Relaxed structures: CaAl2O4

The amount of Pt in CaAl2O4 was varied, by putting it in place of one Al atom (site 2 of 2) in cells of 56, 28 and 14 atoms. In each cell the atoms and the lattice relaxed.

CaAl2O4 (P21/m), relaxed in r2SCAN+D3(BJ):
{"group": "P2_1/m", "cell": {"a": 5.543, "b": 3.747, "c": 7.025, "beta": 101.4}, "sites": [["Al", "2e", 0.1559, 0.25, 0.1126], ["Al", "2e", 0.3462, 0.75, 0.8708], ["Ca", "2e", 0.2312, 0.75, 0.4284], ["O", "2e", 0.0421, 0.75, 0.6963], ["O", "2e", 0.1435, 0.75, 0.0749], ["O", "2e", 0.3578, 0.25, 0.9278], ["O", "2e", 0.4433, 0.25, 0.3071]]}

Pt substituting for Al (site 2 of 2) in CaAl2O4 (P21/m), 6.25% Pt, spin-polarized, relaxed in r2SCAN:
56
Lattice="4.1916 0 6.9107 -5.5782 7.661 0.0059 -5.5782 -7.661 0.0059" pbc="T T T"
O -4.822 -4.788 0.533
O -2.122 -1.015 0.514
O -7.7 -0.9 0.52
O -4.858 -0.912 0.541
O -7.674 2.873 0.503
O -4.875 2.873 0.515
O -2.156 2.873 0.514
O -4.858 6.657 0.541
Al -4.866 -6.756 0.786
Al -4.866 -2.82 0.786
Al -4.854 0.962 0.787
Al -4.854 4.784 0.787
Al -2.12 -2.888 0.904
Al -7.683 -2.807 0.89
Al -2.105 0.892 0.884
Al -7.699 0.972 0.91
O -6.237 -2.865 2.106
O -3.54 -2.865 2.126
O -9.118 0.95 2.132
O -0.659 0.949 2.1
O -6.233 0.965 2.101
O -3.518 0.96 2.121
O -6.233 4.781 2.101
O -3.518 4.785 2.121
Ca -4.938 -4.788 2.917
Ca -4.828 2.873 2.925
Ca 0.698 -0.973 2.968
Ca -4.88 -0.942 2.974
Ca -2.087 -2.837 3.974
Ca -7.665 0.921 3.98
Ca -2.078 0.971 3.959
Ca -2.078 4.774 3.959
O -3.58 -4.788 4.676
O -6.163 2.873 4.697
O -6.307 -0.993 4.835
O 2.141 -1.003 4.8
O -3.437 -0.912 4.806
O -0.728 -0.923 4.829
O -3.408 2.873 4.804
O -0.752 2.873 4.825
Pt -2.094 -4.788 6.036
Al -4.856 -0.951 6.041
Al 0.722 -0.964 6.035
Al -4.818 2.873 6.026
Al 0.685 2.873 6.021
Al -2.098 2.873 6.147
Al -2.103 -0.875 6.154
Al -2.103 6.621 6.154
O -4.853 -2.87 6.428
O 0.69 -2.879 6.42
O -4.888 0.964 6.426
O -2.079 0.982 6.411
O 0.725 0.955 6.422
O -2.079 4.764 6.411
O -2.094 -6.908 6.478
O -2.094 -2.668 6.478

Pt substituting for Al (site 2 of 2) in CaAl2O4 (P21/m), 6.25% Pt, spin-polarized, relaxed in PBEsol:
56
Lattice="4.1906 0 6.8922 -5.576 7.6726 0.0053 -5.576 -7.6726 0.0053" pbc="T T T"
O -4.82 -4.795 0.536
O -2.12 -1.015 0.517
O -7.696 -0.903 0.522
O -4.857 -0.915 0.543
O -7.671 2.877 0.507
O -4.873 2.877 0.519
O -2.153 2.877 0.516
O -4.857 6.669 0.543
Al -4.864 -6.763 0.789
Al -4.864 -2.827 0.789
Al -4.852 0.964 0.79
Al -4.852 4.79 0.79
Al -2.12 -2.892 0.906
Al -7.68 -2.814 0.892
Al -2.104 0.896 0.887
Al -7.696 0.974 0.912
O -6.233 -2.871 2.113
O -3.54 -2.869 2.136
O -9.116 0.951 2.141
O -6.229 0.965 2.109
O -3.519 0.964 2.13
O -0.657 0.953 2.108
O -6.229 4.789 2.109
O -3.519 4.791 2.13
Ca -4.933 -4.795 2.913
Ca -4.83 2.877 2.919
Ca 0.698 -0.975 2.96
Ca -4.878 -0.944 2.966
Ca -2.077 0.974 3.946
Ca -2.077 4.781 3.946
Ca -2.086 -2.844 3.965
Ca -7.662 0.926 3.971
O -3.567 -4.795 4.652
O -6.17 2.877 4.674
O -6.305 -0.994 4.806
O 2.143 -1.004 4.771
O -3.433 -0.914 4.776
O -0.729 -0.924 4.801
O -3.406 2.877 4.775
O -0.751 2.877 4.796
Pt -2.091 -4.795 6.019
Al -4.854 -0.953 6.018
Al 0.722 -0.965 6.013
Al -4.818 2.877 6.004
Al 0.689 2.877 5.999
Al -2.101 -0.876 6.129
Al -2.097 2.877 6.124
Al -2.101 6.63 6.129
O -4.85 -2.875 6.403
O 0.692 -2.884 6.396
O -4.884 0.966 6.402
O -2.078 0.984 6.387
O 0.726 0.957 6.398
O -2.078 4.77 6.387
O -2.093 -6.913 6.455
O -2.093 -2.678 6.455

Pt substituting for Al (site 2 of 2) in CaAl2O4 (P21/m), 6.25% Pt, spin-polarized, relaxed in r2SCAN+D3(BJ):
56
Lattice="4.1794 0 6.8852 -5.5616 7.6301 0.0057 -5.5616 -7.6301 0.0057" pbc="T T T"
O -4.806 -4.769 0.535
O -2.116 -1.011 0.516
O -7.677 -0.896 0.522
O -4.843 -0.908 0.54
O -7.651 2.861 0.506
O -4.86 2.861 0.514
O -2.151 2.861 0.52
O -4.843 6.63 0.54
Al -4.851 -6.728 0.785
Al -4.851 -2.809 0.785
Al -4.839 0.959 0.785
Al -4.839 4.764 0.785
Al -2.114 -2.877 0.904
Al -7.66 -2.796 0.889
Al -2.099 0.888 0.884
Al -7.675 0.97 0.909
O -6.218 -2.852 2.102
O -3.53 -2.853 2.123
O -9.091 0.946 2.128
O -0.656 0.945 2.096
O -6.214 0.961 2.097
O -3.508 0.956 2.117
O -6.214 4.761 2.097
O -3.508 4.767 2.117
Ca -4.926 -4.769 2.907
Ca -4.812 2.861 2.914
Ca 0.696 -0.97 2.958
Ca -4.866 -0.938 2.964
Ca -2.072 0.967 3.942
Ca -2.072 4.755 3.942
Ca -2.081 -2.826 3.959
Ca -7.642 0.919 3.965
O -3.568 -4.769 4.653
O -6.147 2.861 4.674
O -6.288 -0.989 4.812
O 2.135 -0.999 4.779
O -3.426 -0.908 4.785
O -0.727 -0.918 4.806
O -3.398 2.861 4.782
O -0.75 2.861 4.802
Pt -2.088 -4.769 6.015
Al 0.72 -0.96 6.01
Al -4.842 -0.948 6.015
Al -4.805 2.861 6.001
Al 0.684 2.861 5.995
Al -2.097 -0.87 6.129
Al -2.092 2.861 6.122
Al -2.097 6.592 6.129
O -4.837 -2.859 6.398
O 0.688 -2.868 6.391
O -4.873 0.961 6.396
O -2.073 0.979 6.385
O 0.724 0.951 6.392
O -2.073 4.744 6.385
O -2.088 -6.881 6.453
O -2.088 -2.657 6.453

Pt substituting for Al (site 2 of 2) in CaAl2O4 (P21/m), 12.5% Pt, spin-polarized, relaxed in r2SCAN:
28
Lattice="-5.5994 3.9081 0.0023 5.5994 3.9081 -0.0023 1.3874 -3.9081 -6.9097" pbc="T T T"
O -0.786 -0.977 -6.407
O 2.155 -0.977 -6.389
O 4.84 -0.977 -6.379
O 2.13 2.931 -6.36
Al -3.488 0.946 -6.122
Al 2.112 1.008 -6.125
Al 4.864 0.93 -6.022
Al -0.735 1.024 -6.019
O 0.727 0.95 -4.812
O -2.152 0.97 -4.79
O 3.448 0.985 -4.792
O 0.727 4.912 -4.812
Ca 2.018 -0.977 -3.993
Ca 2.168 2.931 -3.981
Ca -0.699 0.963 -2.938
Ca -0.699 4.9 -2.938
O -2.208 2.931 -2.228
O 0.81 2.931 -2.213
O 0.636 -0.977 -2.081
O 3.567 2.931 -2.107
Al -3.529 2.931 -0.879
Pt -0.711 2.931 -0.876
Al 2.158 2.931 -0.882
Al 4.882 2.931 -0.756
O -3.498 4.888 -0.488
O 2.101 4.882 -0.49
O -0.706 0.802 -0.429
O -0.706 5.06 -0.429

Pt substituting for Al (site 2 of 2) in CaAl2O4 (P21/m), 12.5% Pt, spin-polarized, relaxed in PBEsol:
28
Lattice="-5.5958 3.9113 0.0022 5.5958 3.9113 -0.0022 1.3863 -3.9113 -6.8899" pbc="T T T"
O -0.783 -0.978 -6.385
O 2.152 -0.978 -6.367
O 4.838 -0.978 -6.356
O 2.126 2.933 -6.337
Al -3.486 0.95 -6.1
Al 2.11 1.006 -6.102
Al 4.861 0.935 -5.999
Al -0.735 1.021 -5.997
O 0.728 0.948 -4.785
O -2.152 0.969 -4.761
O 3.443 0.987 -4.763
O 0.728 4.919 -4.785
Ca 2.017 -0.978 -3.977
Ca 2.165 2.933 -3.968
Ca -0.699 0.967 -2.929
Ca -0.699 4.9 -2.929
O -2.197 2.933 -2.234
O 0.801 2.933 -2.218
O 0.636 -0.978 -2.09
O 3.565 2.933 -2.118
Al -3.524 2.933 -0.882
Pt -0.709 2.933 -0.876
Al 2.155 2.933 -0.885
Al 4.878 2.933 -0.761
O -3.495 4.892 -0.493
O 2.1 4.886 -0.496
O -0.707 0.809 -0.433
O -0.707 5.058 -0.433

Pt substituting for Al (site 2 of 2) in CaAl2O4 (P21/m), 12.5% Pt, spin-polarized, relaxed in r2SCAN+D3(BJ):
28
Lattice="-5.5827 3.8914 0.0021 5.5827 3.8914 -0.0021 1.383 -3.8914 -6.8845" pbc="T T T"
O -0.785 -0.973 -6.376
O 2.15 -0.973 -6.363
O 4.825 -0.973 -6.351
O 2.124 2.919 -6.336
Al -3.477 0.943 -6.099
Al 2.106 1.003 -6.101
Al 4.85 0.927 -5.996
Al -0.733 1.019 -5.994
O 0.726 0.946 -4.79
O -2.146 0.966 -4.768
O 3.437 0.98 -4.77
O 0.726 4.891 -4.79
Ca 2.011 -0.973 -3.977
Ca 2.161 2.919 -3.967
Ca -0.697 0.959 -2.928
Ca -0.697 4.878 -2.928
O -2.201 2.919 -2.225
O 0.805 2.919 -2.21
O 0.633 -0.973 -2.078
O 3.556 2.919 -2.103
Al -3.518 2.919 -0.879
Pt -0.71 2.919 -0.873
Al 2.151 2.919 -0.881
Al 4.867 2.919 -0.754
O -3.487 4.867 -0.492
O 2.095 4.861 -0.494
O -0.704 0.799 -0.428
O -0.704 5.038 -0.428

Pt substituting for Al (site 2 of 2) in CaAl2O4 (P21/m), 25% Pt, relaxed in r2SCAN:
14
Lattice="0 -4.0929 0 -5.64 0 -0.0279 1.3608 0 -6.8569" pbc="T T T"
O -3.471 -1.023 -6.321
O -0.87 -1.023 -6.308
Al -3.551 -3.07 -6.1
Al -0.797 -3.07 -5.988
O -2.216 -3.07 -4.76
O 0.683 -3.07 -4.809
Ca -3.525 -1.023 -3.999
Ca -0.728 -3.07 -2.884
O -4.841 -1.023 -2.189
O -2.186 -1.023 -2.199
Al -3.506 -1.023 -0.883
Pt -0.712 -1.023 -0.79
O -3.52 -3.07 -0.487
O -0.715 -3.07 -0.478

Pt substituting for Al (site 2 of 2) in CaAl2O4 (P21/m), 25% Pt, relaxed in PBEsol:
14
Lattice="0 -4.0921 0 -5.6331 0 -0.0272 1.36 0 -6.836" pbc="T T T"
O -3.47 -1.023 -6.296
O -0.864 -1.023 -6.284
Al -3.548 -3.069 -6.077
Al -0.794 -3.069 -5.966
O 0.683 -3.069 -4.779
O -2.214 -3.069 -4.731
Ca -3.521 -1.023 -3.982
Ca -0.728 -3.069 -2.876
O -4.841 -1.023 -2.193
O -2.174 -1.023 -2.203
Al -3.5 -1.023 -0.885
Pt -0.71 -1.023 -0.791
O -3.516 -3.069 -0.493
O -0.716 -3.069 -0.485

Pt substituting for Al (site 2 of 2) in CaAl2O4 (P21/m), 25% Pt, relaxed in r2SCAN+D3(BJ):
14
Lattice="0 -4.0735 0 -5.6225 0 -0.0249 1.3602 0 -6.8354" pbc="T T T"
O -3.454 -1.018 -6.297
O -0.864 -1.018 -6.279
Al -3.534 -3.055 -6.077
Al -0.789 -3.055 -5.964
O 0.687 -3.055 -4.788
O -2.205 -3.055 -4.74
Ca -3.517 -1.018 -3.985
Ca -0.725 -3.055 -2.876
O -4.83 -1.018 -2.186
O -2.179 -1.018 -2.196
Al -3.495 -1.018 -0.882
Pt -0.71 -1.018 -0.788
O -3.508 -3.055 -0.489
O -0.713 -3.055 -0.475
